Relaxed structures: Ag3In4Sb

The amount of Pb in Ag3In4Sb was varied, by putting it in place of one Ag atom (next to 1 Ag and 6 In) in cells of 32 and 16 atoms. In each cell the atoms and the lattice relaxed.

Pb substituting for Ag (next to 1 Ag and 6 In) in Ag3In4Sb (Pm), 8.33% Pb, relaxed in PBEsol:
32
Lattice="-7.5273 0 5.5748 7.7265 0 5.7002 0.0996 8.7584 5.6375" pbc="T T T"
In 0.516 0.015 1.562
Ag -2.187 0.034 2.906
In -0.537 2.19 4.126
Sb -2.548 0.011 5.672
Sb -2.548 4.368 5.672
Sb 4.809 0.102 5.783
Pb 2.097 2.19 5.92
Ag 1.307 6.344 5.898
Ag -1.271 2.19 6.952
Ag 6.409 2.19 6.961
Ag -1.32 6.575 6.973
In -4.288 2.19 7.617
In -4.167 6.747 7.598
In 0.547 0.035 7.71
In 0.547 4.344 7.71
In 3.46 6.39 7.661
Ag 5.539 4.345 8.606
Ag -2.463 4.397 8.557
In 3.569 2.19 8.723
In -5.269 4.634 9.543
In 2.358 8.504 9.606
In -0.782 2.19 9.734
In -0.743 6.492 9.784
In 6.884 6.646 9.847
In -5.139 8.434 10.036
In 2.488 4.704 10.099
Ag 1.593 2.19 11.17
Sb -2.719 4.278 11.358
Ag 1.407 6.793 11.535
Ag -1.221 6.562 12.611
In 0.716 4.364 12.837
Ag -2.364 8.741 14.195

Pb substituting for Ag (next to 1 Ag and 6 In) in Ag3In4Sb (Pm), 16.7% Pb, relaxed in PBEsol:
16
Lattice="0.1834 4.3589 5.7009 0.1834 -4.3589 5.7009 7.7606 0 0.1761" pbc="T T T"
Sb 4.932 -0.007 0.211
In 0.514 0.101 2.086
Ag 5.36 -0.049 3.091
In 2.591 -0.453 4.251
In 6.714 2.179 4.347
In 7.114 -2.179 4.379
Pb 1.65 2.179 5.537
Sb 5.116 0.007 5.912
Ag 1.456 -2.179 6.086
Ag 6.455 -2.179 7.173
Ag 6.768 2.179 7.248
In 3.81 2.179 7.709
In 0.697 -0.101 7.787
In 3.526 -2.179 8.063
Ag 5.544 0.049 8.792
In 2.775 0.453 9.952
